Relaxed structures: WSe2

Hydrostatic pressure was applied to WSe2. The atoms and the lattice relaxed at each pressure.

WSe2 (P63/mmc), at 2 GPa, relaxed in rev-vdW-DF2 (Quantum ESPRESSO):
{"group": "P6_3/mmc", "cell": {"a": 3.28, "c": 12.753}, "sites": [["Se", "4f", "1/3", "2/3", 0.1177], ["W", "2d", "1/3", "2/3", 0.75]]}

WSe2 (P63/mmc), at 4 GPa, relaxed in rev-vdW-DF2 (Quantum ESPRESSO):
{"group": "P6_3/mmc", "cell": {"a": 3.261, "c": 12.534}, "sites": [["Se", "4f", "1/3", "2/3", 0.1152], ["W", "2d", "1/3", "2/3", 0.75]]}

WSe2 (P63/mmc), at 6 GPa, relaxed in rev-vdW-DF2 (Quantum ESPRESSO):
{"group": "P6_3/mmc", "cell": {"a": 3.243, "c": 12.376}, "sites": [["Se", "4f", "1/3", "2/3", 0.1134], ["W", "2d", "1/3", "2/3", 0.75]]}
